Relaxed structures: CdGeN2

The amount of Ag in CdGeN2 was varied, by putting it in place of one Cd atom in cells of 64, 40 and 16 atoms. In each cell the atoms and the lattice relaxed.

CdGeN2 (I-42d), relaxed in PBEsol+D3 (GPAW):
{"group": "I-42d", "cell": {"a": 4.894, "c": 8.618}, "sites": [["Cd", "4a", 0, 0, 0], ["Ge", "4b", 0, 0, 0.5], ["N", "8d", 0.1875, 0.75, 0.625]]}

CdGeN2 (I-42d), relaxed in HSE12s (our DFT code):
{"group": "I-42d", "cell": {"a": 4.887, "c": 8.61}, "sites": [["Cd", "4a", 0, 0, 0], ["Ge", "4b", 0, 0, 0.5], ["N", "8d", 0.181, 0.75, 0.625]]}

CdGeN2 (I-42d), relaxed in optB88-vdW (CP2K):
{"group": "I-42d", "cell": {"a": 4.982, "c": 8.763}, "sites": [["Cd", "4a", 0, 0, 0], ["Ge", "4b", 0, 0, 0.5], ["N", "8d", 0.1829, 0.75, 0.625]]}

Ag substituting for Cd in CdGeN2 (I-42d), 6.25% Ag, spin-polarized, relaxed in r2SCAN (our DFT code):
{"group": "I-4", "cell": {"a": 9.855, "c": 17.176}, "sites": [["Ag", "2d", 0, 0.5, 0.75], ["Cd", "2c", 0, 0.5, 0.25], ["Cd", "4e", 0, 0, 0.2494], ["Cd", "8g", 0.0002, 0.7497, 0.3758], ["Cd", "8g", 0.0003, 0.7468, 0.8729], ["Cd", "8g", 0.2499, 0.2499, 0.9998], ["Ge", "2a", 0, 0, 0], ["Ge", "2b", 0, 0, 0.5], ["Ge", "4f", 0, 0.5, 0.5006], ["Ge", "8g", 0.0007, 0.7501, 0.626], ["Ge", "8g", 0.0008, 0.2497, 0.1244], ["Ge", "8g", 0.2481, 0.7487, 0.2491], ["N", "8g", 0.09, 0.6252, 0.062], ["N", "8g", 0.0903, 0.1256, 0.5627], ["N", "8g", 0.0905, 0.6254, 0.5629], ["N", "8g", 0.0924, 0.1239, 0.0628], ["N", "8g", 0.1243, 0.8404, 0.1868], ["N", "8g", 0.1248, 0.3414, 0.1872], ["N", "8g", 0.1255, 0.338, 0.6894], ["N", "8g", 0.1259, 0.842, 0.6875]]}

Ag substituting for Cd in CdGeN2 (I-42d), 6.25% Ag, spin-polarized, relaxed in PBEsol (our DFT code):
{"group": "I-4", "cell": {"a": 9.785, "c": 17.323}, "sites": [["Ag", "2d", 0, 0.5, 0.75], ["Cd", "2c", 0, 0.5, 0.25], ["Cd", "4e", 0, 0, 0.2494], ["Cd", "8g", 0.0002, 0.7497, 0.3758], ["Cd", "8g", 0.0004, 0.7467, 0.8729], ["Cd", "8g", 0.25, 0.25, 0.9998], ["Ge", "2a", 0, 0, 0], ["Ge", "2b", 0, 0, 0.5], ["Ge", "4f", 0, 0.5, 0.5006], ["Ge", "8g", 0.0007, 0.7499, 0.6261], ["Ge", "8g", 0.0008, 0.2497, 0.1244], ["Ge", "8g", 0.2482, 0.7488, 0.2491], ["N", "8g", 0.0918, 0.6252, 0.0621], ["N", "8g", 0.0921, 0.1257, 0.5627], ["N", "8g", 0.0923, 0.6254, 0.5629], ["N", "8g", 0.0942, 0.1238, 0.0628], ["N", "8g", 0.1243, 0.8423, 0.1868], ["N", "8g", 0.1248, 0.3432, 0.1872], ["N", "8g", 0.1253, 0.3402, 0.6896], ["N", "8g", 0.1259, 0.8439, 0.6875]]}

Ag substituting for Cd in CdGeN2 (I-42d), 6.25% Ag, spin-polarized, relaxed in HSE06 (our DFT code):
{"group": "I-4", "cell": {"a": 9.817, "c": 17.233}, "sites": [["Ag", "2d", 0, 0.5, 0.75], ["Cd", "2c", 0, 0.5, 0.25], ["Cd", "4e", 0, 0, 0.2494], ["Cd", "8g", 0.0004, 0.7497, 0.3758], ["Cd", "8g", 0.0004, 0.747, 0.873], ["Cd", "8g", 0.2499, 0.2499, 0.9997], ["Ge", "2a", 0, 0, 0], ["Ge", "2b", 0, 0, 0.5], ["Ge", "4f", 0, 0.5, 0.5006], ["Ge", "8g", 0.0008, 0.7501, 0.626], ["Ge", "8g", 0.0009, 0.2498, 0.1244], ["Ge", "8g", 0.2482, 0.7487, 0.249], ["N", "8g", 0.0902, 0.6251, 0.0621], ["N", "8g", 0.0905, 0.1257, 0.5627], ["N", "8g", 0.0907, 0.6253, 0.563], ["N", "8g", 0.0925, 0.124, 0.0628], ["N", "8g", 0.1242, 0.8406, 0.1868], ["N", "8g", 0.1249, 0.3415, 0.1873], ["N", "8g", 0.1252, 0.3385, 0.6898], ["N", "8g", 0.1259, 0.8423, 0.6875]]}

Ag substituting for Cd in CdGeN2 (I-42d), 6.25% Ag, spin-polarized, relaxed in HSE12s (our DFT code):
{"group": "I-4", "cell": {"a": 9.79, "c": 17.137}, "sites": [["Ag", "2d", 0, 0.5, 0.75], ["Cd", "2c", 0, 0.5, 0.25], ["Cd", "4e", 0, 0, 0.2494], ["Cd", "8g", 0.0004, 0.7497, 0.3758], ["Cd", "8g", 0.0005, 0.7471, 0.873], ["Cd", "8g", 0.2499, 0.2499, 0.9996], ["Ge", "2a", 0, 0, 0], ["Ge", "2b", 0, 0, 0.5], ["Ge", "4f", 0, 0.5, 0.5006], ["Ge", "8g", 0.0007, 0.7501, 0.626], ["Ge", "8g", 0.0009, 0.2498, 0.1244], ["Ge", "8g", 0.2482, 0.7487, 0.249], ["N", "8g", 0.0898, 0.6251, 0.0621], ["N", "8g", 0.0901, 0.1257, 0.5626], ["N", "8g", 0.0903, 0.6252, 0.5631], ["N", "8g", 0.0921, 0.124, 0.0627], ["N", "8g", 0.1242, 0.8401, 0.1867], ["N", "8g", 0.125, 0.3411, 0.1873], ["N", "8g", 0.125, 0.3381, 0.6899], ["N", "8g", 0.1259, 0.8419, 0.6874]]}

Ag substituting for Cd in CdGeN2 (I-42d), 10% Ag, spin-polarized, relaxed in r2SCAN (our DFT code):
{"group": "I-4", "cell": {"a": 11.027, "c": 8.567}, "sites": [["Ag", "2b", 0, 0, 0.5], ["Cd", "2c", 0, 0.5, 0.25], ["Cd", "8g", 0.0982, 0.8033, 0.7443], ["Cd", "8g", 0.1004, 0.299, 0.9993], ["Ge", "2a", 0, 0, 0], ["Ge", "2d", 0, 0.5, 0.75], ["Ge", "8g", 0.1005, 0.8002, 0.2522], ["Ge", "8g", 0.1012, 0.3025, 0.502], ["N", "8g", 0.0229, 0.6356, 0.6251], ["N", "8g", 0.0357, 0.18, 0.3796], ["N", "8g", 0.0641, 0.1219, 0.8742], ["N", "8g", 0.0763, 0.6644, 0.1259], ["N", "8g", 0.2236, 0.2386, 0.6269]]}

Ag substituting for Cd in CdGeN2 (I-42d), 10% Ag, spin-polarized, relaxed in PBEsol (our DFT code):
{"group": "I-4", "cell": {"a": 10.946, "c": 8.64}, "sites": [["Ag", "2b", 0, 0, 0.5], ["Cd", "2c", 0, 0.5, 0.25], ["Cd", "8g", 0.0982, 0.8034, 0.7443], ["Cd", "8g", 0.1004, 0.299, 0.9993], ["Ge", "2a", 0, 0, 0], ["Ge", "2d", 0, 0.5, 0.75], ["Ge", "8g", 0.1004, 0.8003, 0.2524], ["Ge", "8g", 0.1012, 0.3025, 0.5019], ["N", "8g", 0.0244, 0.6364, 0.625], ["N", "8g", 0.0363, 0.1781, 0.3803], ["N", "8g", 0.0633, 0.1234, 0.8741], ["N", "8g", 0.0748, 0.6638, 0.126], ["N", "8g", 0.2252, 0.2395, 0.627]]}

Ag substituting for Cd in CdGeN2 (I-42d), 10% Ag, spin-polarized, relaxed in HSE06 (our DFT code):
{"group": "I-4", "cell": {"a": 10.985, "c": 8.593}, "sites": [["Ag", "2b", 0, 0, 0.5], ["Cd", "2c", 0, 0.5, 0.25], ["Cd", "8g", 0.0983, 0.8031, 0.7444], ["Cd", "8g", 0.1002, 0.299, 0.9993], ["Ge", "2a", 0, 0, 0], ["Ge", "2d", 0, 0.5, 0.75], ["Ge", "8g", 0.1005, 0.8002, 0.2523], ["Ge", "8g", 0.1012, 0.3025, 0.502], ["N", "8g", 0.023, 0.6357, 0.625], ["N", "8g", 0.0356, 0.1794, 0.3804], ["N", "8g", 0.0639, 0.1221, 0.874], ["N", "8g", 0.0762, 0.6644, 0.126], ["N", "8g", 0.2239, 0.2387, 0.6268]]}

Ag substituting for Cd in CdGeN2 (I-42d), 10% Ag, spin-polarized, relaxed in HSE12s (our DFT code):
{"group": "I-4", "cell": {"a": 10.955, "c": 8.545}, "sites": [["Ag", "2b", 0, 0, 0.5], ["Cd", "2c", 0, 0.5, 0.25], ["Cd", "8g", 0.0984, 0.8031, 0.7444], ["Cd", "8g", 0.1002, 0.299, 0.9992], ["Ge", "2a", 0, 0, 0], ["Ge", "2d", 0, 0.5, 0.75], ["Ge", "8g", 0.1005, 0.8002, 0.2524], ["Ge", "8g", 0.1012, 0.3025, 0.502], ["N", "8g", 0.0227, 0.6355, 0.6251], ["N", "8g", 0.0353, 0.1797, 0.3806], ["N", "8g", 0.064, 0.1217, 0.8739], ["N", "8g", 0.0765, 0.6645, 0.126], ["N", "8g", 0.2236, 0.2386, 0.6267]]}

Ag substituting for Cd in CdGeN2 (I-42d), 25% Ag, relaxed in r2SCAN (our DFT code):
16
Lattice="-2.4754 2.4691 -4.2422 2.4754 -2.4691 -4.2422 -4.9585 -4.9459 0" pbc="T T T"
Cd -4.928 -4.914 -8.481
Ge -2.477 -0.002 -6.324
N -3.72 -4.068 -5.324
N -1.245 -0.917 -5.277
Cd -2.51 -2.505 -4.239
Ge -4.951 -0.004 -4.24
Ge -0.003 0 -4.24
N -5.858 -3.716 -3.183
N -0.886 -3.688 -3.165
N 0.882 -1.254 -3.165
N -4.055 -1.234 -3.183
Ag -2.481 -4.944 -2.194
Ge -4.957 -2.475 -2.142
Cd -2.477 -0.002 -2.121
N -3.718 -3.351 -1.081
N -1.234 -1.556 -1.035

Ag substituting for Cd in CdGeN2 (I-42d), 25% Ag, relaxed in PBEsol (our DFT code):
16
Lattice="-2.458 2.4497 -4.2749 2.458 -2.4497 -4.2749 -4.9246 -4.9079 0" pbc="T T T"
Ge -2.46 -0.002 -6.37
N -3.699 -4.013 -5.372
N -1.236 -0.93 -5.315
Cd -2.438 -7.322 -4.27
Cd -2.491 -2.49 -4.27
Ge -4.919 -0.006 -4.272
Ge -0.001 0.002 -4.272
N -5.837 -3.686 -3.209
N -0.9 -3.664 -3.18
N -4.008 -1.226 -3.209
N 0.896 -1.239 -3.18
Ag -2.464 -4.906 -2.219
Ge -4.922 -2.456 -2.158
Cd -2.46 -0.002 -2.139
N -3.688 -3.349 -1.097
N -1.226 -1.524 -1.04

Ag substituting for Cd in CdGeN2 (I-42d), 25% Ag, relaxed in PBEsol+D3 (GPAW):
16
Lattice="-2.4632 2.4569 -4.2304 2.4632 -2.4569 -4.2304 -4.9348 -4.9223 0" pbc="T T T"
Ge -2.469 -2.465 -8.458
Ge -2.465 -0.002 -6.304
N -3.705 -4.009 -5.316
N -1.235 -0.942 -5.261
Cd -2.449 -7.35 -4.227
Ge -4.933 -4.918 -4.228
Cd -2.49 -2.491 -4.227
N -5.863 -3.697 -3.176
N -4.003 -1.23 -3.176
N -0.916 -3.677 -3.147
N 0.912 -1.241 -3.147
Ag -2.469 -4.92 -2.187
Ge -4.933 -2.463 -2.136
Cd -2.465 -0.002 -2.118
N -3.697 -3.374 -1.086
N -1.232 -1.519 -1.03

Ag substituting for Cd in CdGeN2 (I-42d), 25% Ag, relaxed in optB88-vdW (CP2K):
16
Lattice="-2.5052 2.4989 -4.3126 2.5052 -2.4989 -4.3126 -5.0155 -5.0031 0" pbc="T T T"
Cd -4.984 -4.972 -8.621
Cd -0.001 -2.5 -6.466
Ge -2.506 -0.001 -6.434
N -3.764 -4.106 -5.414
N -1.261 -0.934 -5.367
Cd -2.539 -2.533 -4.308
Ge -5.008 -0.004 -4.311
Ge -0.004 0.001 -4.311
N -5.933 -3.758 -3.235
N -0.905 -3.731 -3.22
N 0.902 -1.269 -3.22
N -4.096 -1.248 -3.235
Ag -2.509 -5.002 -2.216
Ge -5.014 -2.503 -2.175
N -3.76 -3.399 -1.102
N -1.247 -1.568 -1.054
